Relaxed structures: Pb2ScTaO6

In Pb2ScTaO6 at 8 GPa, every Sc atom was replaced by Al, As or Sb. Each began in the structure of Pb2ScTaO6, and the atoms and the lattice relaxed at 8 GPa within its symmetry.

Pb2ScTaO6 (P4/mmm), at 8 GPa, relaxed in PBE (VASP):
{"group": "P4/mmm", "cell": {"a": 4.026, "c": 8.122}, "sites": [["O", "2e", 0, 0.5, 0.5], ["O", "2f", 0, 0.5, 0], ["O", "2h", 0.5, 0.5, 0.2591], ["Pb", "2g", 0, 0, 0.2206], ["Sc", "1c", 0.5, 0.5, 0], ["Ta", "1d", 0.5, 0.5, 0.5]]}

Pb2ScTaO6 (P4/mmm), at 8 GPa, relaxed in LAK (VASP):
{"group": "P4/mmm", "cell": {"a": 4.032, "c": 8.117}, "sites": [["O", "2e", 0, 0.5, 0.5], ["O", "2f", 0, 0.5, 0], ["O", "2h", 0.5, 0.5, 0.2599], ["Pb", "2g", 0, 0, 0.2205], ["Sc", "1c", 0.5, 0.5, 0], ["Ta", "1d", 0.5, 0.5, 0.5]]}

Pb2AlTaO6 (P4/mmm), at 8 GPa, relaxed in PBE (VASP):
{"group": "P4/mmm", "cell": {"a": 3.936, "c": 7.778}, "sites": [["Al", "1c", 0.5, 0.5, 0], ["O", "2e", 0, 0.5, 0.5], ["O", "2f", 0, 0.5, 0], ["O", "2h", 0.5, 0.5, 0.2452], ["Pb", "2g", 0, 0, 0.2172], ["Ta", "1d", 0.5, 0.5, 0.5]]}

Pb2AsTaO6 (P4/mmm), at 8 GPa, relaxed in PBE (VASP):
{"group": "P4/mmm", "cell": {"a": 4.028, "c": 8.148}, "sites": [["As", "1c", 0.5, 0.5, 0], ["O", "2e", 0, 0.5, 0.5], ["O", "2f", 0, 0.5, 0], ["O", "2h", 0.5, 0.5, 0.2593], ["Pb", "2g", 0, 0, 0.2251], ["Ta", "1d", 0.5, 0.5, 0.5]]}

Pb2SbTaO6 (P4/mmm), at 8 GPa, relaxed in PBE (VASP):
{"group": "P4/mmm", "cell": {"a": 4.101, "c": 8.276}, "sites": [["O", "2e", 0, 0.5, 0.5], ["O", "2f", 0, 0.5, 0], ["O", "2h", 0.5, 0.5, 0.2632], ["Pb", "2g", 0, 0, 0.244], ["Sb", "1c", 0.5, 0.5, 0], ["Ta", "1d", 0.5, 0.5, 0.5]]}

Pb2SbTaO6 (P4/mmm), at 8 GPa, relaxed in LAK (VASP):
{"group": "P4/mmm", "cell": {"a": 4.096, "c": 8.27}, "sites": [["O", "2e", 0, 0.5, 0.5], ["O", "2f", 0, 0.5, 0], ["O", "2h", 0.5, 0.5, 0.2628], ["Pb", "2g", 0, 0, 0.2443], ["Sb", "1c", 0.5, 0.5, 0], ["Ta", "1d", 0.5, 0.5, 0.5]]}
